Crystal record: Sn2Ge6Se3STe4 (Pm)

This crystal was derived from SnGe3Se2Te2 (R3m; itself made from GeTe by substitution) by replacing 25% of the Se by S in an ordered pattern.

The geometry is from PBEsol (VASP, 500 eV cutoff) under symmetry constraints. Single-point runs followed with G0W0@PBEsol (VASP). Values from the machine-learned potential PET-OMat-S follow a separate relaxation.

Computing times, on virtual CPUs of a shared Intel Xeon server
Method | k-points | One run
PBEsol (VASP) | 7×4×2 | not given
r2SCAN (GPAW) | 7×4×2 | 4.3 min on 6 CPUs
HSE06 (VASP) | 4×2×1 | not given
G0W0@PBEsol (VASP) | 4×2×1 | not given
evGW0@r2SCAN (VASP) | 2×2×1 | not given
PET-OMat-S | n/a | under 1 s on 1 CPU
One run is the wall time to compute the 16-atom cell from scratch, at fixed geometry with those k-points, plus any analysis of its bands, orbitals and charges, which differs between methods.

The G0W0@PBEsol gap is rough, as its basis and k-mesh aren't fully converged. Spin-orbit coupling is left out of the properties listed below, though the crystal holds Te. The formation energy's elemental references include the S8 molecule. A review of the runs doubts the band gap from G0W0@PBEsol (VASP) and evGW0@r2SCAN (VASP), as the k-points may have missed a band edge, or a crossing of bands.

The crystal is monoclinic (Pm). Its primitive cell in extended XYZ format, in Å:
16
Lattice="-3.5453 0 -2.0469 -3.5475 -0.0003 6.1444 1.1827 13.6956 -2.0485" pbc="T T T"
Ge -2.363 13.623 4.092
Ge -2.366 13.599 0.004
Ge -0.007 10.484 0.011
Ge -3.542 10.493 2.041
Ge -1.173 6.959 -2.062
Ge -1.195 6.931 2.07
S -4.731 1.705 4.1
Se -1.181 1.666 2.045
Se -1.177 12.305 -2.055
Se -1.181 12.275 2.045
Sn -2.398 3.126 4.153
Sn -2.332 3.178 -0.055
Te -2.363 8.93 4.093
Te -2.363 8.921 -0.001
Te 0.002 5.42 -0.003
Te -3.548 5.369 2.052

Property | PBEsol | G0W0@PBEsol | PET-OMat-S
Band gap (eV) | 0.27 | 0.36 | n/a
Formation energy (eV/atom) | −0.204 | n/a | −0.200
Volume per atom (Å³) | 24.86 | n/a | 27.06
Bulk modulus (GPa) | n/a | n/a | 30

The PBEsol gap is so narrow that the bands may be crossed or inverted. The self-consistent evGW0@r2SCAN in the program VASP gives a band gap of 0.33 eV.

At 0 K, PET-OMat-S finds no imaginary vibration in a supercell of 32 atoms.